Pb3NP (Pm-3m)

This crystal was derived from Sr3NP (Pm-3m) by replacing Sr by Pb.

Method
VASP relaxed the cell in PBEsol, with PBE PAW potentials (N, P, Pb_d), a 520 eV cutoff, Gaussian smearing of 0.1 eV. A copy was also relaxed with the machine-learned potential MACE-MPA-0 and PBE (Quantum ESPRESSO).

Computing times, on virtual CPUs of a shared server
Method | k-points | One run
PBEsol (VASP) | 7×7×7 | not given
PBE (Quantum ESPRESSO) | 7×7×7 | 3.9 min on 2 CPUs
MACE-MPA-0 | n/a | under 1 s on 1 CPU
One run is the wall time to compute the 5-atom cell from scratch, at fixed geometry with those k-points, plus any analysis of its bands, orbitals and charges, which differs between methods.

A machine-learned potential finds that this structure, once disturbed, distorts and gains at least 236 meV per atom. The formation energy's elemental references include orthorhombic P.

Structure
The crystal is cubic, Pm-3m (No. 221), with a = 4.902 Å. Its sites are N 1b (1/2, 1/2, 1/2); P 1a (0, 0, 0); Pb 3c (0, 1/2, 1/2).

Properties
Property | Method and value
Formation energy (eV/atom) | PBEsol gives 0.598, MACE-MPA-0 gives 0.590
Volume per atom (Å³) | PBEsol gives 23.55, MACE-MPA-0 gives 24.41, PBE gives 25.07
Highest TO phonon at Γ (cm⁻¹) | PBEsol gives 105, MACE-MPA-0 gives 79

It has no band gap in PBEsol.

Stability
At 0 K, PBEsol finds it unstable against strain. In PBEsol it is unstable against its elements.